Relaxed structures: MgSe

A uniaxial stress strained MgSe along [001]. Positive strain is tensile. The atoms and the rest of the lattice relaxed, so that the only stress is the imposed one.

MgSe (Fm-3m), +1.2% uniaxial strain along [001], relaxed in r2SCAN (our DFT code):
{"group": "I4/mmm", "cell": {"a": 3.859, "c": 5.538}, "sites": [["Mg", "2a", 0, 0, 0], ["Se", "2b", 0, 0, 0.5]]}

MgSe (Fm-3m), +1.2% uniaxial strain along [001], relaxed in LDA (our DFT code):
{"group": "I4/mmm", "cell": {"a": 3.803, "c": 5.456}, "sites": [["Mg", "2a", 0, 0, 0], ["Se", "2b", 0, 0, 0.5]]}

MgSe (Fm-3m), +1.2% uniaxial strain along [001], relaxed in r2SCAN+D3(BJ) (our DFT code):
{"group": "I4/mmm", "cell": {"a": 3.833, "c": 5.5}, "sites": [["Mg", "2a", 0, 0, 0], ["Se", "2b", 0, 0, 0.5]]}

MgSe (Fm-3m), +2.4% uniaxial strain along [001], relaxed in r2SCAN (our DFT code):
{"group": "I4/mmm", "cell": {"a": 3.849, "c": 5.603}, "sites": [["Mg", "2a", 0, 0, 0], ["Se", "2b", 0, 0, 0.5]]}

MgSe (Fm-3m), +2.4% uniaxial strain along [001], relaxed in LDA (our DFT code):
{"group": "I4/mmm", "cell": {"a": 3.794, "c": 5.52}, "sites": [["Mg", "2a", 0, 0, 0], ["Se", "2b", 0, 0, 0.5]]}

MgSe (Fm-3m), +2.4% uniaxial strain along [001], relaxed in r2SCAN+D3(BJ) (our DFT code):
{"group": "I4/mmm", "cell": {"a": 3.824, "c": 5.565}, "sites": [["Mg", "2a", 0, 0, 0], ["Se", "2b", 0, 0, 0.5]]}

MgSe (Fm-3m), +3.6% uniaxial strain along [001], relaxed in r2SCAN (our DFT code):
{"group": "I4/mmm", "cell": {"a": 3.84, "c": 5.669}, "sites": [["Mg", "2a", 0, 0, 0], ["Se", "2b", 0, 0, 0.5]]}

MgSe (Fm-3m), +3.6% uniaxial strain along [001], relaxed in PBEsol (VASP):
{"group": "I4/mmm", "cell": {"a": 3.825, "c": 5.644}, "sites": [["Mg", "2a", 0, 0, 0], ["Se", "2b", 0, 0, 0.5]]}

MgSe (Fm-3m), +3.6% uniaxial strain along [001], relaxed in LDA (our DFT code):
{"group": "I4/mmm", "cell": {"a": 3.786, "c": 5.585}, "sites": [["Mg", "2a", 0, 0, 0], ["Se", "2b", 0, 0, 0.5]]}

MgSe (Fm-3m), +3.6% uniaxial strain along [001], relaxed in r2SCAN+D3(BJ) (our DFT code):
{"group": "I4/mmm", "cell": {"a": 3.816, "c": 5.63}, "sites": [["Mg", "2a", 0, 0, 0], ["Se", "2b", 0, 0, 0.5]]}

MgSe (Fm-3m), +3.6% uniaxial strain along [001], other dimensions held, relaxed in r2SCAN (our DFT code):
{"group": "I4/mmm", "cell": {"a": 3.869, "c": 5.669}, "sites": [["Mg", "2a", 0, 0, 0], ["Se", "2b", 0, 0, 0.5]]}

MgSe (Fm-3m), +3.6% uniaxial strain along [001], other dimensions held, relaxed in PBEsol (VASP):
{"group": "I4/mmm", "cell": {"a": 3.852, "c": 5.644}, "sites": [["Mg", "2a", 0, 0, 0], ["Se", "2b", 0, 0, 0.5]]}

MgSe (Fm-3m), +3.6% uniaxial strain along [001], other dimensions held, relaxed in LDA (our DFT code):
{"group": "I4/mmm", "cell": {"a": 3.812, "c": 5.585}, "sites": [["Mg", "2a", 0, 0, 0], ["Se", "2b", 0, 0, 0.5]]}

MgSe (Fm-3m), +3.6% uniaxial strain along [001], other dimensions held, relaxed in r2SCAN+D3(BJ) (our DFT code):
{"group": "I4/mmm", "cell": {"a": 3.843, "c": 5.63}, "sites": [["Mg", "2a", 0, 0, 0], ["Se", "2b", 0, 0, 0.5]]}
